Relaxed structures: InAlPAs

In InAlPAs, one Al atom in 8 was replaced by Mg, Sn or Hg. All runs used one cell of 32 atoms, in which the atoms and the lattice relaxed.

Sn substituting for Al in InAlPAs (Pmm2), 1 in 8, relaxed in r2SCAN (VASP):
{"group": "Fmm2", "cell": {"a": 16.447, "b": 16.509, "c": 11.627}, "sites": [["Al", "4a", 0, 0, 0.0031], ["Al", "8b", 0.25, 0.25, 0.0043], ["Al", "8c", 0, 0.2444, 0.0045], ["Al", "8d", 0.2472, 0, 0.0039], ["As", "8d", 0.1238, 0, 0.8833], ["As", "8d", 0.1322, 0, 0.3781], ["As", "16e", 0.1253, 0.2492, 0.3875], ["In", "16e", 0.1254, 0.1269, 0.2435], ["In", "16e", 0.127, 0.1271, 0.7477], ["P", "8c", 0, 0.1219, 0.1139], ["P", "8c", 0, 0.1389, 0.623], ["P", "16e", 0.2498, 0.1252, 0.6122], ["Sn", "4a", 0, 0, 0.511]]}

Sn substituting for Al in InAlPAs (Pmm2), 1 in 8, relaxed in PBEsol (VASP):
{"group": "Fmm2", "cell": {"a": 16.439, "b": 16.465, "c": 11.599}, "sites": [["Al", "4a", 0, 0, 0.0036], ["Al", "8b", 0.25, 0.25, 0.0045], ["Al", "8c", 0, 0.2451, 0.0047], ["Al", "8d", 0.2471, 0, 0.0046], ["As", "8d", 0.1238, 0, 0.8835], ["As", "8d", 0.1327, 0, 0.3773], ["As", "16e", 0.1253, 0.2491, 0.3872], ["In", "16e", 0.1255, 0.127, 0.243], ["In", "16e", 0.127, 0.1269, 0.7478], ["P", "8c", 0, 0.1224, 0.1145], ["P", "8c", 0, 0.1371, 0.6233], ["P", "16e", 0.2496, 0.1253, 0.6128], ["Sn", "4a", 0, 0, 0.5087]]}

Hg substituting for Al in InAlPAs (Pmm2), 1 in 8, relaxed in r2SCAN (VASP):
{"group": "Fmm2", "cell": {"a": 16.36, "b": 16.479, "c": 11.615}, "sites": [["Al", "4a", 0, 0, 0.9966], ["Al", "8b", 0.25, 0.25, 0.4962], ["Al", "8c", 0, 0.2474, 0.998], ["Al", "8d", 0.2467, 0, 0.9949], ["As", "8c", 0, 0.1231, 0.1161], ["As", "8c", 0, 0.1319, 0.6188], ["As", "16e", 0.2492, 0.1252, 0.6126], ["Hg", "4a", 0, 0, 0.4906], ["In", "16e", 0.1251, 0.1259, 0.7551], ["In", "16e", 0.1265, 0.1255, 0.2545], ["P", "8d", 0.1228, 0, 0.8845], ["P", "8d", 0.1343, 0, 0.3794], ["P", "16e", 0.1252, 0.2496, 0.3871]]}

Hg substituting for Al in InAlPAs (Pmm2), 1 in 8, relaxed in PBEsol (VASP):
{"group": "Fmm2", "cell": {"a": 16.329, "b": 16.435, "c": 11.59}, "sites": [["Al", "4a", 0, 0, 0.9963], ["Al", "8b", 0.25, 0.25, 0.496], ["Al", "8c", 0, 0.2477, 0.9978], ["Al", "8d", 0.247, 0, 0.9945], ["As", "8c", 0, 0.1233, 0.1166], ["As", "8c", 0, 0.1308, 0.6187], ["As", "16e", 0.249, 0.1251, 0.6131], ["Hg", "4a", 0, 0, 0.4903], ["In", "16e", 0.1249, 0.1261, 0.7555], ["In", "16e", 0.1267, 0.1254, 0.2544], ["P", "8d", 0.123, 0, 0.8841], ["P", "8d", 0.1331, 0, 0.3796], ["P", "16e", 0.1251, 0.2494, 0.3867]]}
